Relaxed structures: TiTe

In TiTe, one Te atom in 16 was replaced by P, Cl or Br. All runs used one cell of 32 atoms, in which the atoms and the lattice relaxed.

TiTe (Pnma), relaxed in r2SCAN:
{"group": "Pnma", "cell": {"a": 6.799, "b": 3.78, "c": 6.713}, "sites": [["Te", "4c", 0.208, 0.25, 0.4166], ["Ti", "4c", 0.0068, 0.25, 0.8179]]}

P substituting for Te in TiTe (Pnma), 1 in 16, relaxed in r2SCAN:
32
Lattice="-6.751 0 -6.7239 6.7204 0 -6.6927 -0.0153 -7.5286 -6.7083" pbc="T T T"
Te 1.332 -6.588 -17.337
Te -1.439 -4.701 -16.2
Ti 3.366 -6.588 -15.568
Ti -3.327 -6.588 -15.45
Ti 0.025 -2.81 -14.664
Ti -0.138 -6.588 -14.53
Te 1.906 -4.724 -13.948
Te -1.995 -2.857 -12.874
P -1.876 -6.588 -12.802
Te 4.712 -6.588 -12.849
Ti -0.173 -4.838 -12.19
Ti -0.094 -0.936 -12.202
Ti -3.316 -4.964 -11.442
Ti 3.303 -4.695 -11.267
Te -5.313 -2.863 -10.673
Te 1.423 -2.783 -10.657
Te 1.402 -6.588 -10.568
Te -1.428 -4.702 -9.506
Te -1.424 -0.945 -9.491
Ti 3.377 -2.855 -8.806
Ti -3.359 -2.792 -8.821
Ti 0.041 -2.837 -7.956
Ti 0.019 -6.588 -7.928
Te 1.96 -4.722 -7.252
Te -4.776 -0.924 -7.268
Te 1.921 -0.922 -7.24
Te -1.98 -2.79 -6.166
Ti -0.079 -4.711 -5.494
Ti -0.158 -0.809 -5.482
Ti -3.301 -0.683 -4.734
Ti 3.318 -0.952 -4.559
Te -1.413 -0.944 -2.797

P substituting for Te in TiTe (Pnma), 1 in 16, relaxed in PBEsol:
32
Lattice="-6.6784 0 -6.6607 6.6545 0 -6.6362 -0.012 -7.3259 -6.6485" pbc="T T T"
Te 1.304 -6.41 -17.136
Ti 3.339 -6.41 -15.403
Ti -3.257 -6.41 -15.289
Ti 0.039 -2.731 -14.545
Ti -0.124 -6.41 -14.414
Te 1.911 -4.597 -13.793
Te 4.655 -6.41 -12.78
Te -1.986 -2.779 -12.794
P -1.899 -6.41 -12.73
Ti -0.163 -4.71 -12.07
Ti -0.087 -0.905 -12.08
Ti -3.314 -4.778 -11.314
Ti 3.278 -4.571 -11.192
Te -5.284 -2.772 -10.55
Te 1.382 -2.723 -10.538
Te 1.389 -6.41 -10.44
Te -1.387 -4.584 -9.455
Te 5.285 -4.566 -9.434
Te -1.382 -0.928 -9.446
Ti 3.352 -2.753 -8.731
Ti -3.314 -2.742 -8.743
Ti 0.037 -6.41 -7.871
Ti 0.051 -2.764 -7.897
Te 1.967 -4.592 -7.155
Te -4.7 -0.903 -7.168
Te 1.923 -0.898 -7.145
Te -1.974 -2.715 -6.146
Ti -0.076 -4.589 -5.432
Ti -0.151 -0.785 -5.422
Ti -3.302 -0.716 -4.665
Ti 3.29 -0.923 -4.543
Te -1.375 -0.91 -2.806

Cl substituting for Te in TiTe (Pnma), 1 in 16, relaxed in r2SCAN:
32
Lattice="-6.8251 0 -6.6803 6.8273 0 -6.6825 0.0011 -7.5082 -6.6814" pbc="T T T"
Te 1.433 -6.57 -17.271
Te -1.424 -4.701 -16.125
Ti -3.4 -6.57 -15.542
Ti 3.451 -6.57 -15.494
Ti 0.062 -2.782 -14.577
Ti 0.059 -6.57 -14.516
Te 2.002 -4.678 -13.922
Cl -1.69 -6.57 -12.757
Te 4.821 -6.57 -12.815
Te -1.994 -2.847 -12.815
Ti -0.052 -4.76 -12.184
Ti -0.057 -0.945 -12.154
Ti 3.36 -4.7 -11.244
Ti -3.512 -4.61 -11.212
Te 1.403 -6.57 -10.583
Te 1.375 -2.848 -10.57
Te -1.434 -4.706 -9.489
Te -1.425 -0.931 -9.443
Ti -3.383 -2.819 -8.829
Ti 3.443 -2.812 -8.831
Ti 0.029 -6.57 -7.901
Ti 0.061 -2.849 -7.896
Te 2.037 -4.735 -7.2
Te 2.001 -0.953 -7.24
Te -4.789 -0.896 -7.199
Te -1.995 -2.784 -6.134
Ti -0.058 -4.686 -5.472
Ti -0.053 -0.871 -5.502
Ti 3.359 -0.931 -4.562
Ti -3.513 -1.021 -4.531
Te 1.374 -2.783 -3.889
Te -1.435 -0.925 -2.808

Cl substituting for Te in TiTe (Pnma), 1 in 16, relaxed in PBEsol:
32
Lattice="-6.7535 0 -6.6357 6.7352 0 -6.6169 -0.0092 -7.3069 -6.6263" pbc="T T T"
Te 1.346 -6.394 -17.079
Ti -3.365 -6.394 -15.397
Ti 3.39 -6.394 -15.36
Ti 0.051 -2.706 -14.471
Ti 0.007 -6.394 -14.406
Te 1.962 -4.561 -13.764
Te -2.01 -2.769 -12.753
Cl -1.725 -6.394 -12.666
Te 4.721 -6.394 -12.742
Ti -0.096 -4.643 -12.06
Ti -0.086 -0.914 -12.041
Ti 3.3 -4.572 -11.156
Ti -3.467 -4.543 -11.153
Te 1.345 -2.756 -10.459
Te 1.363 -6.394 -10.448
Te -1.405 -4.578 -9.445
Te 5.342 -4.566 -9.401
Te -1.402 -0.915 -9.41
Ti -3.349 -2.75 -8.744
Ti 3.395 -2.73 -8.734
Ti 0.029 -6.394 -7.85
Ti 0.06 -2.774 -7.845
Te 2.016 -4.609 -7.108
Te -4.728 -0.871 -7.117
Te 1.972 -0.92 -7.137
Te -2.001 -2.712 -6.127
Ti -0.077 -4.566 -5.415
Ti -0.086 -0.837 -5.433
Ti -3.458 -0.938 -4.527
Ti 3.31 -0.909 -4.529
Te 1.354 -2.724 -3.833
Te -1.396 -0.902 -2.818

Br substituting for Te in TiTe (Pnma), 1 in 16, relaxed in r2SCAN:
32
Lattice="-6.831 0 -6.684 6.8312 0 -6.6841 0.0001 -7.5252 -6.684" pbc="T T T"
Te 1.431 -6.585 -17.271
Te -1.425 -4.711 -16.139
Ti -3.4 -6.585 -15.546
Ti 3.461 -6.585 -15.498
Ti 0.059 -2.802 -14.579
Ti 0.072 -6.585 -14.549
Te 2.006 -4.692 -13.929
Br -1.846 -6.585 -12.771
Te 4.827 -6.585 -12.817
Te -1.997 -2.84 -12.817
Ti -0.038 -4.731 -12.177
Ti -0.058 -0.946 -12.155
Ti 3.36 -4.717 -11.245
Ti -3.5 -4.64 -11.221
Te 1.398 -6.585 -10.591
Te 1.392 -2.842 -10.574
Te -1.428 -4.71 -9.485
Te -1.425 -0.933 -9.455
Ti -3.377 -2.827 -8.828
Ti 3.454 -2.817 -8.828
Ti 0.031 -6.585 -7.903
Ti 0.059 -2.842 -7.895
Te 2.021 -4.732 -7.215
Te 2.006 -0.952 -7.245
Te -4.81 -0.912 -7.215
Te -1.997 -2.804 -6.133
Ti -0.058 -4.698 -5.471
Ti -0.038 -0.912 -5.493
Ti 3.36 -0.927 -4.561
Ti -3.5 -1.004 -4.537
Te 1.392 -2.802 -3.89
Te -1.429 -0.934 -2.801

Br substituting for Te in TiTe (Pnma), 1 in 16, relaxed in PBEsol:
32
Lattice="-6.757 0 -6.6323 6.7463 0 -6.6213 -0.0054 -7.3248 -6.6268" pbc="T T T"
Te 1.365 -6.409 -17.08
Ti -3.352 -6.409 -15.386
Ti 3.413 -6.409 -15.36
Ti 0.056 -2.727 -14.47
Ti 0.041 -6.409 -14.437
Te 1.98 -4.573 -13.768
Br -1.868 -6.409 -12.699
Te 4.738 -6.409 -12.741
Te -2.003 -2.762 -12.747
Ti -0.072 -4.619 -12.052
Ti -0.076 -0.915 -12.037
Ti -3.456 -4.558 -11.153
Ti 3.308 -4.587 -11.154
Te 1.366 -6.409 -10.451
Te 1.363 -2.756 -10.456
Te -1.396 -4.584 -9.439
Te 5.357 -4.579 -9.411
Te -1.395 -0.914 -9.417
Ti -3.337 -2.754 -8.737
Ti 3.415 -2.74 -8.732
Ti 0.035 -6.409 -7.846
Ti 0.062 -2.767 -7.843
Te 2.006 -4.605 -7.119
Te -4.745 -0.889 -7.125
Te 1.986 -0.92 -7.141
Te -1.998 -2.732 -6.12
Ti -0.071 -4.579 -5.41
Ti -0.067 -0.875 -5.426
Ti -3.451 -0.935 -4.527
Ti 3.314 -0.906 -4.527
Te 1.369 -2.738 -3.829
Te -1.39 -0.91 -2.813
